Relaxed structures: BaCrO4

Films of BaCrO4 with (100) faces were cut to different thicknesses. Each has the bulk's composition, and bare surfaces. The in-plane lattice was held at the bulk's, and all atoms relaxed.

The (100) surface of BaCrO4 (Pnma), 4.5 Å film, relaxed in HSE06:
12
Lattice="5.6091 0 0 0 7.3534 0 0 0 16.312" pbc="T T F"
O 1.402 6.965 6.241
O 0.094 4.691 6.952
O 2.71 4.691 6.952
Ba 1.402 2.151 7.216
Cr 1.402 5.648 7.171
O 4.207 1.251 7.576
O 1.402 6.102 8.736
Cr 4.207 1.706 9.141
Ba 4.207 5.203 9.096
O 2.899 2.662 9.36
O 5.515 2.662 9.36
O 4.207 0.388 10.071

The (100) surface of BaCrO4 (Pnma), 4.5 Å film, relaxed in PBEsol:
12
Lattice="5.4846 0 0 0 7.2743 0 0 0 16.312" pbc="T T F"
O 1.371 6.909 6.195
O 0.055 4.613 6.946
O 2.687 4.613 6.946
Ba 1.371 2.123 7.213
Cr 1.371 5.588 7.152
O 4.113 1.206 7.582
O 1.371 6.068 8.73
Ba 4.113 5.152 9.099
Cr 4.113 1.686 9.16
O 2.798 2.661 9.366
O 5.429 2.661 9.366
O 4.113 0.365 10.117

The (100) surface of BaCrO4 (Pnma), 4.5 Å film, relaxed in r2SCAN:
12
Lattice="5.5308 0 0 0 7.336 0 0 0 16.312" pbc="T T F"
O 1.383 6.914 6.115
O 0.068 4.652 6.936
O 2.697 4.652 6.936
Cr 1.383 5.628 7.111
Ba 1.383 2.086 7.215
O 4.148 1.16 7.644
O 1.383 6.176 8.668
Ba 4.148 5.25 9.097
Cr 4.148 1.708 9.201
O 2.834 2.684 9.376
O 5.462 2.684 9.376
O 4.148 0.422 10.197

The (100) surface of BaCrO4 (Pnma), 9.0 Å film, relaxed in HSE06:
24
Lattice="5.6091 0 0 0 7.3534 0 0 0 20.8222" pbc="T T F"
Ba 1.402 2.538 6.804
O 1.402 7.204 6.765
O 4.207 1.565 6.887
O 0.113 4.881 7.296
O 2.692 4.881 7.296
Cr 1.402 5.834 7.625
Cr 4.207 1.528 8.499
O 2.865 2.338 8.999
O 5.549 2.338 8.999
O 4.207 0.054 9.115
O 1.402 6.15 9.218
Ba 4.207 4.809 9.678
Ba 1.402 1.132 11.144
O 4.207 2.473 11.605
O 1.402 3.73 11.707
O 0.06 6.015 11.823
O 2.745 6.015 11.823
Cr 1.402 5.205 12.323
Cr 4.207 2.157 13.197
O 2.918 1.204 13.527
O 5.496 1.204 13.527
O 1.402 5.242 13.936
Ba 4.207 6.215 14.018
O 4.207 3.528 14.057

The (100) surface of BaCrO4 (Pnma), 9.0 Å film, relaxed in PBEsol:
24
Lattice="5.4846 0 0 0 7.2743 0 0 0 20.8222" pbc="T T F"
Ba 1.371 2.539 6.794
O 4.113 1.564 6.856
O 1.371 7.186 6.859
O 0.074 4.823 7.326
O 2.668 4.823 7.326
Cr 1.371 5.776 7.69
Cr 4.113 1.506 8.488
O 2.765 2.328 8.996
O 5.462 2.328 8.996
O 4.113 0.012 9.11
O 1.371 6.036 9.314
Ba 4.113 4.725 9.722
Ba 1.371 1.088 11.1
O 4.113 2.399 11.508
O 1.371 3.649 11.713
O 0.023 5.965 11.826
O 2.719 5.965 11.826
Cr 1.371 5.143 12.334
Cr 4.113 2.139 13.132
O 2.816 1.185 13.496
O 5.411 1.185 13.496
O 4.113 3.549 13.963
O 1.371 5.201 13.967
Ba 4.113 6.176 14.028

The (100) surface of BaCrO4 (Pnma), 9.0 Å film, relaxed in r2SCAN:
24
Lattice="5.5308 0 0 0 7.336 0 0 0 20.8222" pbc="T T F"
Ba 1.383 2.555 6.746
O 4.148 1.559 6.841
O 1.383 7.243 6.864
O 0.085 4.881 7.302
O 2.681 4.881 7.302
Cr 1.383 5.824 7.675
Cr 4.148 1.518 8.471
O 2.802 2.344 8.971
O 5.494 2.344 8.971
O 4.148 0.035 9.112
O 1.383 6.066 9.3
Ba 4.148 4.766 9.735
Ba 1.383 1.098 11.087
O 4.148 2.398 11.522
O 1.383 3.703 11.711
O 0.037 6.012 11.852
O 2.729 6.012 11.852
Cr 1.383 5.186 12.351
Cr 4.148 2.156 13.147
O 2.85 1.213 13.521
O 5.446 1.213 13.521
O 4.148 3.575 13.958
O 1.383 5.227 13.981
Ba 4.148 6.223 14.076

The (100) surface of BaCrO4 (Pnma), 13.5 Å film, relaxed in HSE06:
36
Lattice="5.6091 0 0 0 7.3534 0 0 0 25.3324" pbc="T T F"
O 1.402 7.251 6.734
O 4.207 1.575 6.84
Ba 1.402 2.606 6.782
O 0.116 4.941 7.314
O 2.689 4.941 7.314
Cr 1.402 5.902 7.625
Cr 4.207 1.542 8.451
O 2.868 2.352 8.952
O 5.546 2.352 8.952
O 4.207 0.076 9.093
O 1.402 6.266 9.21
Ba 4.207 4.834 9.719
Ba 1.402 1.092 11.023
O 1.402 3.834 11.253
O 4.207 2.608 11.572
O 0.07 6.047 11.892
O 2.734 6.047 11.892
Cr 1.402 5.137 12.197
Cr 4.207 2.216 13.135
O 2.875 1.307 13.441
O 5.539 1.307 13.441
O 1.402 4.746 13.76
O 4.207 3.52 14.08
Ba 4.207 6.261 14.309
Ba 1.402 2.519 15.613
O 4.207 1.087 16.122
O 1.402 7.277 16.239
O 0.063 5.001 16.38
O 2.741 5.001 16.38
Cr 1.402 5.811 16.881
Cr 4.207 1.451 17.708
O 2.92 2.412 18.019
O 5.494 2.412 18.019
O 1.402 5.779 18.492
O 4.207 0.102 18.599
Ba 4.207 4.748 18.551

The (100) surface of BaCrO4 (Pnma), 13.5 Å film, relaxed in PBEsol:
36
Lattice="5.4846 0 0 0 7.2743 0 0 0 25.3324" pbc="T T F"
O 4.113 1.586 6.827
Ba 1.371 2.6 6.782
O 1.371 7.235 6.843
O 0.075 4.878 7.341
O 2.667 4.878 7.341
Cr 1.371 5.837 7.694
Cr 4.113 1.535 8.459
O 2.768 2.357 8.968
O 5.459 2.357 8.968
O 4.113 0.049 9.106
O 1.371 6.128 9.315
Ba 4.113 4.764 9.765
Ba 1.371 1.068 11.013
O 1.371 3.751 11.323
O 4.113 2.503 11.497
O 0.03 6.01 11.898
O 2.712 6.01 11.898
Cr 1.371 5.101 12.236
Cr 4.113 2.173 13.097
O 2.772 1.264 13.434
O 5.455 1.264 13.434
O 1.371 4.772 13.835
O 4.113 3.523 14.009
Ba 4.113 6.207 14.319
Ba 1.371 2.51 15.567
O 4.113 1.147 16.017
O 1.371 7.226 16.226
O 0.026 4.917 16.365
O 2.717 4.917 16.365
Cr 1.371 5.74 16.873
Cr 4.113 1.438 17.638
O 2.818 2.396 17.991
O 5.409 2.396 17.991
O 4.113 0.04 18.489
Ba 4.113 4.675 18.55
O 1.371 5.689 18.505

The (100) surface of BaCrO4 (Pnma), 13.5 Å film, relaxed in r2SCAN:
36
Lattice="5.5308 0 0 0 7.336 0 0 0 25.3324" pbc="T T F"
Ba 1.383 2.623 6.715
O 4.148 1.588 6.798
O 1.383 7.3 6.824
O 0.086 4.945 7.292
O 2.679 4.945 7.292
Cr 1.383 5.893 7.654
Cr 4.148 1.56 8.428
O 2.804 2.387 8.924
O 5.492 2.387 8.924
O 4.148 0.087 9.1
O 1.383 6.164 9.277
Ba 4.148 4.818 9.752
Ba 1.383 1.078 10.982
O 1.383 3.794 11.335
O 4.148 2.517 11.492
O 0.043 6.048 11.902
O 2.722 6.048 11.902
Cr 1.383 5.143 12.242
Cr 4.148 2.193 13.09
O 2.809 1.288 13.431
O 5.488 1.288 13.431
O 1.383 4.819 13.84
O 4.148 3.542 13.998
Ba 4.148 6.258 14.35
Ba 1.383 2.518 15.58
O 4.148 1.172 16.056
O 1.383 7.249 16.233
O 0.039 4.949 16.409
O 2.726 4.949 16.409
Cr 1.383 5.776 16.904
Cr 4.148 1.443 17.678
O 2.851 2.391 18.041
O 5.445 2.391 18.041
O 4.148 0.036 18.508
O 1.383 5.748 18.534
Ba 4.148 4.713 18.618
